Relaxed structures: Nb8Ge

One point defect at a time was put into Nb8Ge: Nb vacancy (next to 2 Ge and 12 Nb); Ge-on-Nb antisite (next to 2 Ge and 12 Nb); Nb vacancy (next to 1 Ge and 13 Nb). The perfect cell has 36 atoms. Its lattice was held, and the atoms relaxed.

Nb8Ge (Fmmm), relaxed in PBEsol:
{"group": "Fmmm", "cell": {"a": 4.596, "b": 9.709, "c": 13.886}, "sites": [["Ge", "4a", 0, 0, 0], ["Nb", "8h", 0, 0.1698, 0.5], ["Nb", "8i", 0, 0, 0.3371], ["Nb", "16m", 0, 0.1653, 0.1654]]}

A neutral Nb vacancy (next to 2 Ge and 12 Nb) in Nb8Ge (Fmmm), 36-atom cell, relaxed in r2SCAN:
{"group": "Imm2", "cell": {"a": 9.277, "b": 9.814, "c": 13.986}, "sites": [["Ge", "2a", 0, 0, 0.7505], ["Ge", "2b", 0, 0.5, 0.2537], ["Ge", "4c", 0.2311, 0.5, 0.7543], ["Nb", "2a", 0, 0, 0.4172], ["Nb", "2b", 0, 0.5, 0.589], ["Nb", "2b", 0, 0.5, 0.9096], ["Nb", "4c", 0.242, 0.5, 0.4092], ["Nb", "4c", 0.2478, 0.5, 0.0868], ["Nb", "4d", 0, 0.1442, 0.2428], ["Nb", "4d", 0, 0.1601, 0.9183], ["Nb", "4d", 0, 0.1643, 0.5862], ["Nb", "4d", 0, 0.3212, 0.7475], ["Nb", "4d", 0, 0.3307, 0.4181], ["Nb", "4d", 0, 0.3384, 0.083], ["Nb", "8e", 0.2331, 0.154, 0.0834], ["Nb", "8e", 0.2445, 0.3246, 0.2498], ["Nb", "8e", 0.2471, 0.1671, 0.417]]}

A neutral Nb vacancy (next to 2 Ge and 12 Nb) in Nb8Ge (Fmmm), 36-atom cell, relaxed in PBEsol:
{"group": "Imm2", "cell": {"a": 9.192, "b": 9.709, "c": 13.886}, "sites": [["Ge", "2a", 0, 0, 0.7508], ["Ge", "2b", 0, 0.5, 0.2527], ["Ge", "4c", 0.2313, 0.5, 0.754], ["Nb", "2a", 0, 0, 0.4177], ["Nb", "2b", 0, 0.5, 0.589], ["Nb", "2b", 0, 0.5, 0.91], ["Nb", "4c", 0.2422, 0.5, 0.4096], ["Nb", "4c", 0.248, 0.5, 0.0866], ["Nb", "4d", 0, 0.1433, 0.2419], ["Nb", "4d", 0, 0.1607, 0.9184], ["Nb", "4d", 0, 0.1645, 0.5863], ["Nb", "4d", 0, 0.3207, 0.7478], ["Nb", "4d", 0, 0.3307, 0.4183], ["Nb", "4d", 0, 0.3371, 0.0828], ["Nb", "8e", 0.2346, 0.1548, 0.0833], ["Nb", "8e", 0.2443, 0.3248, 0.2501], ["Nb", "8e", 0.2471, 0.167, 0.417]]}

A neutral Ge-on-Nb antisite (next to 2 Ge and 12 Nb) in Nb8Ge (Fmmm), 36-atom cell, relaxed in r2SCAN:
{"group": "Imm2", "cell": {"a": 9.277, "b": 9.814, "c": 13.986}, "sites": [["Ge", "2a", 0, 0, 0.0614], ["Ge", "2a", 0, 0, 0.7525], ["Ge", "2b", 0, 0.5, 0.2438], ["Ge", "4c", 0.227, 0.5, 0.7557], ["Nb", "2a", 0, 0, 0.4219], ["Nb", "2b", 0, 0.5, 0.5898], ["Nb", "2b", 0, 0.5, 0.9114], ["Nb", "4c", 0.2434, 0.5, 0.0891], ["Nb", "4c", 0.2481, 0, 0.915], ["Nb", "4d", 0, 0.1368, 0.245], ["Nb", "4d", 0, 0.1625, 0.5867], ["Nb", "4d", 0, 0.1731, 0.9103], ["Nb", "4d", 0, 0.3213, 0.7479], ["Nb", "4d", 0, 0.3272, 0.083], ["Nb", "4d", 0, 0.3347, 0.4156], ["Nb", "8e", 0.2425, 0.3278, 0.2517], ["Nb", "8e", 0.2452, 0.1657, 0.4176], ["Nb", "8e", 0.2462, 0.1602, 0.0864]]}

A neutral Ge-on-Nb antisite (next to 2 Ge and 12 Nb) in Nb8Ge (Fmmm), 36-atom cell, relaxed in PBEsol:
{"group": "Imm2", "cell": {"a": 9.192, "b": 9.709, "c": 13.886}, "sites": [["Ge", "2a", 0, 0, 0.063], ["Ge", "2a", 0, 0, 0.7529], ["Ge", "2b", 0, 0.5, 0.2445], ["Ge", "4c", 0.2281, 0.5, 0.7553], ["Nb", "2a", 0, 0, 0.4219], ["Nb", "2b", 0, 0.5, 0.5895], ["Nb", "2b", 0, 0.5, 0.9114], ["Nb", "4c", 0.2437, 0.5, 0.0887], ["Nb", "4c", 0.2482, 0, 0.9148], ["Nb", "4d", 0, 0.1383, 0.245], ["Nb", "4d", 0, 0.1629, 0.5867], ["Nb", "4d", 0, 0.173, 0.9112], ["Nb", "4d", 0, 0.3212, 0.7479], ["Nb", "4d", 0, 0.3273, 0.0827], ["Nb", "4d", 0, 0.3344, 0.416], ["Nb", "8e", 0.2427, 0.3276, 0.2514], ["Nb", "8e", 0.2451, 0.1659, 0.4176], ["Nb", "8e", 0.2467, 0.1608, 0.086]]}

A neutral Nb vacancy (next to 1 Ge and 13 Nb) in Nb8Ge (Fmmm), 36-atom cell, relaxed in r2SCAN:
35
Lattice="-9.2774 0 0 4.6387 4.907 -6.993 4.6387 -4.907 -6.993" pbc="T T T"
Nb 0 -1.573 -11.704
Nb 2.427 0.076 -11.667
Nb 6.85 0.076 -11.667
Nb 0 1.558 -11.694
Nb 4.639 -1.611 -11.625
Nb 0 -3.286 -9.28
Nb -2.307 -1.608 -9.28
Nb 2.307 -1.608 -9.28
Nb 4.639 -0.005 -9.261
Nb -2.226 1.609 -9.261
Nb 2.226 1.609 -9.261
Nb 0 -0.025 -9.237
Nb 4.639 1.724 -7.078
Nb -2.364 -3.256 -7.046
Nb 2.364 -3.256 -7.046
Nb -4.639 -1.63 -6.99
Ge -2.298 -0.016 -6.952
Ge 2.298 -0.016 -6.952
Nb 0 1.634 -6.956
Nb -2.3 3.291 -6.966
Nb 2.3 3.291 -6.966
Ge 0 -4.842 -6.9
Nb 0 -1.826 -6.784
Nb -4.639 0.022 -4.752
Nb -2.358 -1.639 -4.675
Nb 2.358 -1.639 -4.675
Nb 0 0.034 -4.731
Nb -2.363 1.661 -4.676
Nb 2.363 1.661 -4.676
Nb 0 -1.742 -2.581
Nb -4.639 -1.594 -2.315
Nb -6.978 -0.012 -2.311
Nb -2.3 -0.012 -2.311
Nb 0 1.624 -2.339
Ge 0 -0.111 -0.18

A neutral Nb vacancy (next to 1 Ge and 13 Nb) in Nb8Ge (Fmmm), 36-atom cell, relaxed in PBEsol:
35
Lattice="-9.1924 0 0 4.5962 4.8547 -6.9431 4.5962 -4.8547 -6.9431" pbc="T T T"
Ge 4.596 0.066 -13.787
Nb 0 -1.565 -11.615
Nb 2.391 0.067 -11.587
Nb 6.801 0.067 -11.587
Nb 0 1.559 -11.6
Nb 4.596 -1.596 -11.545
Nb 0 -3.252 -9.218
Nb -2.29 -1.594 -9.222
Nb 2.29 -1.594 -9.222
Nb 0 -0.026 -9.176
Nb 4.596 -0.003 -9.199
Nb -2.215 1.593 -9.202
Nb 2.215 1.593 -9.202
Nb -2.34 -3.218 -6.996
Nb 2.34 -3.218 -6.996
Nb 4.596 1.703 -7.019
Nb -4.596 -1.619 -6.935
Ge -2.279 -0.012 -6.907
Ge 2.279 -0.012 -6.907
Nb 0 1.621 -6.912
Nb -2.279 3.252 -6.919
Nb 2.279 3.252 -6.919
Nb 0 -1.794 -6.752
Nb -4.596 0.018 -4.714
Nb 0 0.026 -4.698
Nb -2.329 -1.624 -4.642
Nb 2.329 -1.624 -4.642
Nb -2.337 1.641 -4.64
Nb 2.337 1.641 -4.64
Nb 0 -1.716 -2.535
Nb -4.596 -1.583 -2.302
Nb -6.914 -0.012 -2.295
Nb -2.279 -0.012 -2.295
Nb 0 1.608 -2.326
Ge 0 -0.094 -0.153
